Relaxed structures: WO2

Biaxial strain was applied to WO2 in the (100) plane. Positive strain is tensile. The atoms and the rest of the lattice relaxed, so that the only stress is the imposed one.

WO2 (P42/mnm), relaxed in r2SCAN (VASP):
{"group": "P4_2/mnm", "cell": {"a": 4.979, "c": 2.686}, "sites": [["O", "4f", 0.2203, 0.7797, 0.5], ["W", "2a", 0, 0, 0]]}

WO2 (P42/mnm), relaxed in AM05 (VASP):
{"group": "P4_2/mnm", "cell": {"a": 4.963, "c": 2.674}, "sites": [["O", "4f", 0.2196, 0.7804, 0.5], ["W", "2a", 0, 0, 0]]}

WO2 (P42/mnm), relaxed in OFR2 (VASP):
{"group": "P4_2/mnm", "cell": {"a": 4.974, "c": 2.678}, "sites": [["O", "4f", 0.2201, 0.7799, 0.5], ["W", "2a", 0, 0, 0]]}

WO2 (P42/mnm), relaxed in SCAN (VASP):
{"group": "P4_2/mnm", "cell": {"a": 4.971, "c": 2.67}, "sites": [["O", "4f", 0.2209, 0.7791, 0.5], ["W", "2a", 0, 0, 0]]}

WO2 (P42/mnm), -1% biaxial strain in the (100) plane, relaxed in r2SCAN (VASP):
{"group": "Pnnm", "cell": {"a": 4.929, "b": 5.034, "c": 2.659}, "sites": [["O", "4g", 0.2241, 0.7824, 0.5], ["W", "2a", 0, 0, 0]]}

WO2 (P42/mnm), -1% biaxial strain in the (100) plane, relaxed in PBEsol (Quantum ESPRESSO):
{"group": "Pnnm", "cell": {"a": 4.899, "b": 5.003, "c": 2.644}, "sites": [["O", "4g", 0.2228, 0.7825, 0.5], ["W", "2a", 0, 0, 0]]}

WO2 (P42/mnm), -1% biaxial strain in the (100) plane, relaxed in OFR2 (VASP):
{"group": "Pnnm", "cell": {"a": 4.924, "b": 5.03, "c": 2.651}, "sites": [["O", "4g", 0.2237, 0.7823, 0.5], ["W", "2a", 0, 0, 0]]}

WO2 (P42/mnm), -0.5% biaxial strain in the (100) plane, relaxed in r2SCAN (VASP):
{"group": "Pnnm", "cell": {"a": 4.954, "b": 5.007, "c": 2.672}, "sites": [["O", "4g", 0.2221, 0.7809, 0.5], ["W", "2a", 0, 0, 0]]}

WO2 (P42/mnm), -0.5% biaxial strain in the (100) plane, relaxed in PBEsol (Quantum ESPRESSO):
{"group": "Pnnm", "cell": {"a": 4.923, "b": 4.976, "c": 2.658}, "sites": [["O", "4g", 0.2211, 0.7815, 0.5], ["W", "2a", 0, 0, 0]]}

WO2 (P42/mnm), -0.5% biaxial strain in the (100) plane, relaxed in OFR2 (VASP):
{"group": "Pnnm", "cell": {"a": 4.949, "b": 5.002, "c": 2.665}, "sites": [["O", "4g", 0.2218, 0.781, 0.5], ["W", "2a", 0, 0, 0]]}

WO2 (P42/mnm), +0.5% biaxial strain in the (100) plane, relaxed in r2SCAN (VASP):
{"group": "Pnnm", "cell": {"a": 4.951, "b": 5.004, "c": 2.699}, "sites": [["O", "4g", 0.2215, 0.7815, 0.5], ["W", "2a", 0, 0, 0]]}

WO2 (P42/mnm), +0.5% biaxial strain in the (100) plane, relaxed in PBEsol (Quantum ESPRESSO):
{"group": "Pnnm", "cell": {"a": 4.92, "b": 4.973, "c": 2.684}, "sites": [["O", "4g", 0.2204, 0.782, 0.5], ["W", "2a", 0, 0, 0]]}

WO2 (P42/mnm), +0.5% biaxial strain in the (100) plane, relaxed in OFR2 (VASP):
{"group": "Pnnm", "cell": {"a": 4.945, "b": 4.999, "c": 2.691}, "sites": [["O", "4g", 0.2212, 0.7816, 0.5], ["W", "2a", 0, 0, 0]]}

WO2 (P42/mnm), +1% biaxial strain in the (100) plane, relaxed in r2SCAN (VASP):
{"group": "Pnnm", "cell": {"a": 4.922, "b": 5.029, "c": 2.713}, "sites": [["O", "4g", 0.2227, 0.7831, 0.5], ["W", "2a", 0, 0, 0]]}

WO2 (P42/mnm), +1% biaxial strain in the (100) plane, relaxed in PBEsol (Quantum ESPRESSO):
{"group": "Pnnm", "cell": {"a": 4.891, "b": 4.998, "c": 2.698}, "sites": [["O", "4g", 0.2214, 0.7834, 0.5], ["W", "2a", 0, 0, 0]]}

WO2 (P42/mnm), +1% biaxial strain in the (100) plane, relaxed in AM05 (VASP):
{"group": "Pnnm", "cell": {"a": 4.907, "b": 5.013, "c": 2.701}, "sites": [["O", "4g", 0.2212, 0.7832, 0.5], ["W", "2a", 0, 0, 0]]}

WO2 (P42/mnm), +1% biaxial strain in the (100) plane, relaxed in OFR2 (VASP):
{"group": "Pnnm", "cell": {"a": 4.916, "b": 5.024, "c": 2.705}, "sites": [["O", "4g", 0.2223, 0.7832, 0.5], ["W", "2a", 0, 0, 0]]}

WO2 (P42/mnm), +1% biaxial strain in the (100) plane, relaxed in SCAN (VASP):
{"group": "Pnnm", "cell": {"a": 4.912, "b": 5.021, "c": 2.696}, "sites": [["O", "4g", 0.2236, 0.7828, 0.5], ["W", "2a", 0, 0, 0]]}

WO2 (P42/mnm), +1% biaxial strain in the (100) plane, other dimensions held, relaxed in r2SCAN (VASP):
{"group": "Pnnm", "cell": {"a": 4.979, "b": 5.029, "c": 2.713}, "sites": [["O", "4g", 0.221, 0.7812, 0.5], ["W", "2a", 0, 0, 0]]}

WO2 (P42/mnm), +1% biaxial strain in the (100) plane, other dimensions held, relaxed in PBEsol (Quantum ESPRESSO):
{"group": "Pnnm", "cell": {"a": 4.948, "b": 4.998, "c": 2.698}, "sites": [["O", "4g", 0.22, 0.7819, 0.5], ["W", "2a", 0, 0, 0]]}

WO2 (P42/mnm), +1% biaxial strain in the (100) plane, other dimensions held, relaxed in OFR2 (VASP):
{"group": "Pnnm", "cell": {"a": 4.974, "b": 5.024, "c": 2.705}, "sites": [["O", "4g", 0.2206, 0.7813, 0.5], ["W", "2a", 0, 0, 0]]}
